Computed properties of SrCaAuAsO6 (Cm)

SrCaAuAsO6 was modelled from Sr2AuBiO6 (C2/m) by replacing Bi by As, then replacing 50% of the Sr by Ca in an ordered pattern.

How was it computed?
Structure relaxed by HSE06 in the program VASP. Also run on that structure: LAK (VASP). Relaxed separately: r2SCAN (VASP) and the machine-learned potential MACE-MPA-0.

Computing times, on virtual CPUs of a shared AMD EPYC server
Method | k-points | One run
HSE06 (VASP) | 3×3×3 | 5.2 min on 16 CPUs
r2SCAN (VASP) | 5×5×5 | 6.1 min on 1 CPU
LAK (VASP) | 5×5×5 | 7.9 min on 1 CPU
RS-DDH (VASP) | 3×3×3 | 3.1 min on 16 CPUs
MACE-MPA-0 | n/a | under 1 s on 1 CPU
One run is the wall time to compute the 10-atom cell from scratch, at fixed geometry with those k-points, plus any analysis of its bands, orbitals and charges, which differs between methods. One run of RS-DDH (VASP) leaves out the run for its permittivity. Semilocal runs correct the energies, forces and stresses of HSE06 (VASP) for a coarse k-mesh, and a single run's time leaves them out.

The HSE06 k-mesh is coarse, which can put its gap about 0.05 eV off.

Where are the atoms?
Monoclinic, Cm (No. 8), with a = 10.494 Å, b = 5.236 Å, c = 4.998 Å, β = 112.4°
O 2a (0.1674, 0, 0.280), 2a (0.8319, 0, 0.737), 4b (0.0731, 0.243, 0.816), 4b (0.4287, 0.245, 0.173)
Ca 2a (0.2591, 0, 0.785)
Sr 2a (0.7369, 0, 0.220)
Au 2a (0.5003, 0, 0.499)
As 2a (0.0009, 0, 0.001)

Sr has 8 O at 2.39 to 2.94 Å; Ca has 5 O at 2.33 to 2.44 Å; As has 6 O at 1.76 to 1.90 Å.

What is known of its stability?
At 0 K, MACE-MPA-0 finds it unstable, with imaginary vibration in a supercell of 80 atoms (down to 49i cm⁻¹). Its HSE06 energy of mixing from Sr2AuAsO6 and Ca2AuAsO6 in the C2/m structure is +9 meV/atom.

What does the calculation predict?
Method | Band gap (eV) | Formation energy (eV/atom) | Volume per atom (Å³) | Bulk modulus (GPa)
HSE06 | 3.40 | −1.754 | 12.69 | n/a
r2SCAN | 2.06 | −1.932 | 12.75 | n/a
MACE-MPA-0 | n/a | −1.842 | 13.38 | 96
LAK | 2.29 | n/a | n/a | n/a